Relaxed structures: NiSe2

The crystal structure of NiSe2 was changed from pyrite to Pbca, octahedral (1T) or trigonal prismatic (2H). The composition was held, and the atoms and the lattice relaxed within each structure's symmetry.

NiSe2 (Pa-3), relaxed in r2SCAN+rVV10:
{"group": "Pa-3", "cell": {"a": 5.887}, "sites": [["Ni", "4b", 0, 0, 0.5], ["Se", "8c", 0.1221, 0.1221, 0.1221]]}

NiSe2 (Pa-3), relaxed in rVV10:
{"group": "Pa-3", "cell": {"a": 6.019}, "sites": [["Ni", "4b", 0, 0, 0.5], ["Se", "8c", 0.1227, 0.1227, 0.1227]]}

NiSe2 (Pbca), relaxed in r2SCAN+rVV10:
{"group": "Pbca", "cell": {"a": 5.867, "b": 5.903, "c": 5.893}, "sites": [["Ni", "4a", 0, 0, 0], ["Se", "8c", 0.122, 0.1214, 0.6215]]}

NiSe2 (Pbca), relaxed in rVV10:
{"group": "Pbca", "cell": {"a": 6.002, "b": 6.034, "c": 6.026}, "sites": [["Ni", "4a", 0, 0, 0], ["Se", "8c", 0.1228, 0.1219, 0.6219]]}

NiSe2 (P-3m1), relaxed in r2SCAN+rVV10:
{"group": "P-3m1", "cell": {"a": 3.543, "c": 5.01}, "sites": [["Ni", "1a", 0, 0, 0], ["Se", "2d", "1/3", "2/3", 0.2436]]}

NiSe2 (P63/mmc), unstable to distortion according to a learned potential, relaxed in r2SCAN+rVV10:
{"group": "P6_3/mmc", "cell": {"a": 3.482, "c": 10.857}, "sites": [["Ni", "2c", "1/3", "2/3", 0.25], ["Se", "4f", "1/3", "2/3", 0.63]]}

NiSe2 (P63/mmc), unstable to distortion according to a learned potential, relaxed in rVV10:
{"group": "P6_3/mmc", "cell": {"a": 3.536, "c": 11.002}, "sites": [["Ni", "2c", "1/3", "2/3", 0.25], ["Se", "4f", "1/3", "2/3", 0.6272]]}
